Relaxed structures: HfWTi2Si4

A uniaxial stress strained HfWTi2Si4 along [010]. Positive strain is tensile. Indices refer to the conventional cell of the ordered crystal (Pm). The atoms and the rest of the lattice relaxed, so that the only stress is the imposed one.

HfWTi2Si4 (Pm), -1% uniaxial strain along [010], relaxed in PBEsol (VASP):
{"group": "Pm", "cell": {"a": 5.003, "b": 3.666, "c": 6.467, "beta": 91.2}, "sites": [["Hf", "1b", 0.3681, 0.5, 0.3236], ["Si", "1a", 0.1385, 0, 0.5544], ["Si", "1a", 0.3597, 0, 0.0316], ["Si", "1b", 0.6522, 0.5, 0.9513], ["Si", "1b", 0.8555, 0.5, 0.4615], ["Ti", "1a", 0.6292, 0, 0.676], ["Ti", "1a", 0.8702, 0, 0.1766], ["W", "1b", 0.1265, 0.5, 0.8251]]}

HfWTi2Si4 (Pm), +1% uniaxial strain along [010], relaxed in PBEsol (VASP):
{"group": "Pm", "cell": {"a": 4.982, "b": 3.74, "c": 6.406, "beta": 91.23}, "sites": [["Hf", "1b", 0.366, 0.5, 0.3235], ["Si", "1a", 0.1378, 0, 0.5549], ["Si", "1a", 0.3596, 0, 0.0307], ["Si", "1b", 0.6517, 0.5, 0.9516], ["Si", "1b", 0.8562, 0.5, 0.4622], ["Ti", "1a", 0.6309, 0, 0.676], ["Ti", "1a", 0.869, 0, 0.1763], ["W", "1b", 0.1286, 0.5, 0.8247]]}

HfWTi2Si4 (Pm), +2% uniaxial strain along [010], relaxed in PBEsol (VASP):
{"group": "Pm", "cell": {"a": 4.973, "b": 3.777, "c": 6.373, "beta": 91.22}, "sites": [["Hf", "1b", 0.3649, 0.5, 0.3236], ["Si", "1a", 0.1376, 0, 0.5555], ["Si", "1a", 0.3593, 0, 0.0299], ["Si", "1b", 0.6517, 0.5, 0.9519], ["Si", "1b", 0.8563, 0.5, 0.4624], ["Ti", "1a", 0.6316, 0, 0.6761], ["Ti", "1a", 0.8685, 0, 0.1761], ["W", "1b", 0.1301, 0.5, 0.8245]]}

HfWTi2Si4 (Pm), +2% uniaxial strain along [010], other dimensions held, relaxed in PBEsol (VASP):
{"group": "Pm", "cell": {"a": 4.993, "b": 3.777, "c": 6.436, "beta": 91.2}, "sites": [["Hf", "1b", 0.3655, 0.5, 0.3231], ["Si", "1a", 0.138, 0, 0.5554], ["Si", "1a", 0.3588, 0, 0.0299], ["Si", "1b", 0.6519, 0.5, 0.9517], ["Si", "1b", 0.8565, 0.5, 0.4627], ["Ti", "1a", 0.6314, 0, 0.6764], ["Ti", "1a", 0.8684, 0, 0.1767], ["W", "1b", 0.1295, 0.5, 0.824]]}
